Relaxed structures: TiRh3

In TiRh3, one Rh atom in 24 was replaced by Cu or Ag. All runs used one cell of 32 atoms, in which the atoms and the lattice relaxed.

Cu substituting for Rh in TiRh3 (Pm-3m), 1 in 24, relaxed in r2SCAN:
{"group": "P4/mmm", "cell": {"a": 7.659, "c": 7.577}, "sites": [["Cu", "1a", 0, 0, 0], ["Rh", "1b", 0, 0, 0.5], ["Rh", "1c", 0.5, 0.5, 0], ["Rh", "1d", 0.5, 0.5, 0.5], ["Rh", "2e", 0, 0.5, 0.5], ["Rh", "2f", 0, 0.5, 0], ["Rh", "8s", 0, 0.2484, 0.2475], ["Rh", "8t", 0.2504, 0.5, 0.2502], ["Ti", "4j", 0.2531, 0.2531, 0], ["Ti", "4k", 0.2494, 0.2494, 0.5]]}

Cu substituting for Rh in TiRh3 (Pm-3m), 1 in 24, relaxed in PBEsol:
{"group": "P4/mmm", "cell": {"a": 7.614, "c": 7.542}, "sites": [["Cu", "1a", 0, 0, 0], ["Rh", "1b", 0, 0, 0.5], ["Rh", "1c", 0.5, 0.5, 0], ["Rh", "1d", 0.5, 0.5, 0.5], ["Rh", "2e", 0, 0.5, 0.5], ["Rh", "2f", 0, 0.5, 0], ["Rh", "8s", 0, 0.2485, 0.2478], ["Rh", "8t", 0.2503, 0.5, 0.2501], ["Ti", "4j", 0.2528, 0.2528, 0], ["Ti", "4k", 0.2495, 0.2495, 0.5]]}

Cu substituting for Rh in TiRh3 (Pm-3m), 1 in 24, relaxed in HSE06:
{"group": "P4/mmm", "cell": {"a": 7.628, "c": 7.538}, "sites": [["Cu", "1a", 0, 0, 0], ["Rh", "1b", 0, 0, 0.5], ["Rh", "1c", 0.5, 0.5, 0], ["Rh", "1d", 0.5, 0.5, 0.5], ["Rh", "2e", 0, 0.5, 0.5], ["Rh", "2f", 0, 0.5, 0], ["Rh", "8s", 0, 0.2487, 0.2481], ["Rh", "8t", 0.2506, 0.5, 0.2498], ["Ti", "4j", 0.2537, 0.2537, 0], ["Ti", "4k", 0.2492, 0.2492, 0.5]]}

Ag substituting for Rh in TiRh3 (Pm-3m), 1 in 24, relaxed in r2SCAN:
{"group": "P4/mmm", "cell": {"a": 7.678, "c": 7.618}, "sites": [["Ag", "1a", 0, 0, 0], ["Rh", "1b", 0, 0, 0.5], ["Rh", "1c", 0.5, 0.5, 0], ["Rh", "1d", 0.5, 0.5, 0.5], ["Rh", "2e", 0, 0.5, 0.5], ["Rh", "2f", 0, 0.5, 0], ["Rh", "8s", 0, 0.2514, 0.2525], ["Rh", "8t", 0.2505, 0.5, 0.2503], ["Ti", "4j", 0.2572, 0.2572, 0], ["Ti", "4k", 0.2495, 0.2495, 0.5]]}

Ag substituting for Rh in TiRh3 (Pm-3m), 1 in 24, relaxed in PBEsol:
{"group": "P4/mmm", "cell": {"a": 7.632, "c": 7.581}, "sites": [["Ag", "1a", 0, 0, 0], ["Rh", "1b", 0, 0, 0.5], ["Rh", "1c", 0.5, 0.5, 0], ["Rh", "1d", 0.5, 0.5, 0.5], ["Rh", "2e", 0, 0.5, 0.5], ["Rh", "2f", 0, 0.5, 0], ["Rh", "8s", 0, 0.2514, 0.2525], ["Rh", "8t", 0.2504, 0.5, 0.2503], ["Ti", "4j", 0.2566, 0.2566, 0], ["Ti", "4k", 0.2496, 0.2496, 0.5]]}

Ag substituting for Rh in TiRh3 (Pm-3m), 1 in 24, relaxed in HSE06:
{"group": "P4/mmm", "cell": {"a": 7.645, "c": 7.58}, "sites": [["Ag", "1a", 0, 0, 0], ["Rh", "1b", 0, 0, 0.5], ["Rh", "1c", 0.5, 0.5, 0], ["Rh", "1d", 0.5, 0.5, 0.5], ["Rh", "2e", 0, 0.5, 0.5], ["Rh", "2f", 0, 0.5, 0], ["Rh", "8s", 0, 0.2514, 0.2527], ["Rh", "8t", 0.2506, 0.5, 0.2499], ["Ti", "4j", 0.2576, 0.2576, 0], ["Ti", "4k", 0.2492, 0.2492, 0.5]]}
